Relaxed structures: PrBi2O4I

One point defect at a time was put into PrBi2O4I: I vacancy; Bi-on-I antisite. The perfect cell has 32 atoms. Its lattice was held, and the atoms relaxed.

PrBi2O4I (P4/mmm), spin-polarized, relaxed in r2SCAN (VASP):
{"group": "P4/mmm", "cell": {"a": 3.991, "c": 9.731}, "sites": [["Bi", "2h", 0.5, 0.5, 0.2591], ["I", "1b", 0, 0, 0.5], ["O", "4i", 0, 0.5, 0.1498], ["Pr", "1a", 0, 0, 0]]}

A neutral I vacancy in PrBi2O4I (P4/mmm), 32-atom cell, spin-polarized, relaxed in PBEsol (our DFT code):
{"group": "I4/mmm", "cell": {"a": 7.92, "c": 18.888}, "sites": [["Bi", "16m", 0.2488, 0.2488, 0.1176], ["I", "2b", 0, 0, 0.5], ["I", "4c", 0, 0.5, 0], ["O", "16n", 0, 0.249, 0.1754], ["O", "16n", 0, 0.2503, 0.3266], ["Pr", "4d", 0, 0.5, 0.25], ["Pr", "4e", 0, 0, 0.2515]]}

A neutral I vacancy in PrBi2O4I (P4/mmm), 32-atom cell, spin-polarized, relaxed in r2SCAN (VASP):
{"group": "I4/mmm", "cell": {"a": 7.982, "c": 19.462}, "sites": [["Bi", "16m", 0.2499, 0.2499, 0.3791], ["I", "2b", 0, 0, 0.5], ["I", "4c", 0, 0.5, 0], ["O", "16n", 0, 0.2496, 0.1755], ["O", "16n", 0, 0.2498, 0.3258], ["Pr", "4d", 0, 0.5, 0.25], ["Pr", "4e", 0, 0, 0.2503]]}

A neutral Bi-on-I antisite in PrBi2O4I (P4/mmm), 32-atom cell, spin-polarized, relaxed in PBEsol (our DFT code):
{"group": "I4/mmm", "cell": {"a": 7.92, "c": 18.888}, "sites": [["Bi", "2a", 0, 0, 0], ["Bi", "16m", 0.2434, 0.2434, 0.117], ["I", "2b", 0, 0, 0.5], ["I", "4c", 0, 0.5, 0], ["O", "16n", 0, 0.2491, 0.178], ["O", "16n", 0, 0.2529, 0.3251], ["Pr", "4d", 0, 0.5, 0.25], ["Pr", "4e", 0, 0, 0.2557]]}

A neutral Bi-on-I antisite in PrBi2O4I (P4/mmm), 32-atom cell, spin-polarized, relaxed in r2SCAN (VASP):
{"group": "I4/mmm", "cell": {"a": 7.982, "c": 19.462}, "sites": [["Bi", "2a", 0, 0, 0], ["Bi", "16m", 0.246, 0.246, 0.1208], ["I", "2b", 0, 0, 0.5], ["I", "4c", 0, 0.5, 0], ["O", "16n", 0, 0.2496, 0.1777], ["O", "16n", 0, 0.2518, 0.3254], ["Pr", "4d", 0, 0.5, 0.25], ["Pr", "4e", 0, 0, 0.2535]]}
